ZrTaSe2Te2 (P-3m1)

The starting structure is that of ZrTaTe4 (P-3m1), with 1/2 of the Te replaced by Se in one ordered arrangement.

Method
We optimised the atoms and lattice with plane-wave r2SCAN+D3(BJ) in our DFT code, keeping the symmetry. For comparison we relaxed it with rVV10 (our DFT code), the hybrid HSE06+D3(BJ) (our DFT code) and LDA (Quantum ESPRESSO).

Computing times, on virtual CPUs of a shared AMD EPYC server
Method | k-points | One run
r2SCAN+D3(BJ) (our DFT code) | 12×12×3 | 48 s on 1 CPU
r2SCAN+D3(BJ) (VASP) | 12×12×3 | not given
rVV10 (our DFT code) | 12×12×3 | 38 s on 1 CPU
LDA (Quantum ESPRESSO) | 12×12×3 | not given
v2-sregTM (VASP) | 12×12×3 | not given
r2SCAN (our DFT code) | 12×12×3 | 29 s on 1 CPU
HSE06+D3(BJ) (our DFT code) | 11×11×3 | 37 s on 8 CPUs
One run is the wall time to compute the 6-atom cell from scratch, at fixed geometry with those k-points, plus any analysis of its bands, orbitals and charges, which differs between methods.

HSE06+D3(BJ) (our DFT code): In tests on layered crystals, this functional made a layer's own lattice about 1% too small, and put the layers about 3% too close. HSE06+D3(BJ) tends to make a metal's bands too wide and its moments too large, so a GGA is often nearer to measurement. The density of states is a broadened average over interpolated bands, and can be 20% or more from the value at the Fermi level itself. The k-mesh alone can make changes of about 3% in the density of states, so its trend here is hardly resolved.

Structure
The crystal is trigonal, P-3m1 (No. 164), with a = 3.735 Å, c = 12.980 Å. Its sites are Se 2d (1/3, 2/3, 0.3770); Zr 1b (0, 0, 1/2); Te 2d (2/3, 1/3, 0.1370); Ta 1a (0, 0, 0).

Properties
Method | Formation energy (eV/atom) | Bulk modulus (GPa) | Density of states within 0.4 eV of E_F (states/eV per atom) | Shear modulus (GPa)
r2SCAN+D3(BJ) | −0.986 | n/a | 0.39 | n/a
rVV10 | −0.781 | 36 | 0.44 | 24
HSE06+D3(BJ) | −0.980 | 48 | 0.34 | 39
LDA | −0.841 | n/a | 0.42 | n/a

Stability
At 0 K, rVV10 finds no imaginary vibration at the zone centre.